Relaxed structures: AgIn2

Films of AgIn2 with (101) faces were cut to different thicknesses. Each has the bulk's composition, and bare surfaces. The in-plane lattice was held at the bulk's, and all atoms relaxed.

The (101) surface of AgIn2 (I4/mcm), 4.5 Å film, relaxed in PBE (VASP):
6
Lattice="5.7103 0 0 -1.4816 5.5147 0 0 0 16.0756" pbc="T T F"
In 0.364 2.428 6.417
Ag -0.692 5.103 6.891
In 3.653 0.169 7.363
In 3.539 3.073 8.712
Ag 0.692 3.655 9.185
In 1.118 0.815 9.659

The (101) surface of AgIn2 (I4/mcm), 6.7 Å film, relaxed in PBE (VASP):
9
Lattice="5.7103 0 0 -1.4816 5.5147 0 0 0 18.3059" pbc="T T F"
In 0.454 2.399 6.49
Ag -0.701 5.121 7.056
In 3.624 0.252 7.329
In 3.54 3.061 8.493
Ag 0.758 3.833 9.153
In 0.773 0.805 9.813
In 3.748 0.157 10.977
Ag 2.38 2.758 11.25
In -0.548 3.167 11.815

The (101) surface of AgIn2 (I4/mcm), 8.9 Å film, relaxed in PBE (VASP):
12
Lattice="5.7103 0 0 -1.4816 5.5147 0 0 0 20.5363" pbc="T T F"
In 0.36 2.283 6.515
Ag -0.716 4.999 7.033
In 3.622 0.199 7.432
In 3.563 2.992 8.714
Ag 0.716 3.773 9.188
In 0.69 0.838 9.633
In 3.755 0.132 10.904
Ag 2.248 2.712 11.348
In -0.6 3.493 11.822
In 0.823 0.772 13.104
Ag 3.679 1.486 13.503
In 2.603 4.202 14.021

The (101) surface of AgIn2 (I4/mcm), 11.2 Å film, relaxed in PBE (VASP):
15
Lattice="5.7103 0 0 -1.4816 5.5147 0 0 0 22.7666" pbc="T T F"
In 0.2 2.384 6.523
Ag -0.75 5.098 7.036
In 3.546 0.234 7.328
In 3.527 3.059 8.67
Ag 0.729 3.847 9.231
In 0.764 0.916 9.667
In 3.81 0.202 10.926
Ag 2.322 2.804 11.383
In -0.577 3.567 11.84
In 0.903 0.809 13.1
Ag 3.743 1.537 13.536
In 2.255 4.035 14.096
In -0.478 3.319 15.439
Ag 5.334 0.433 15.731
In 2.466 0.646 16.244
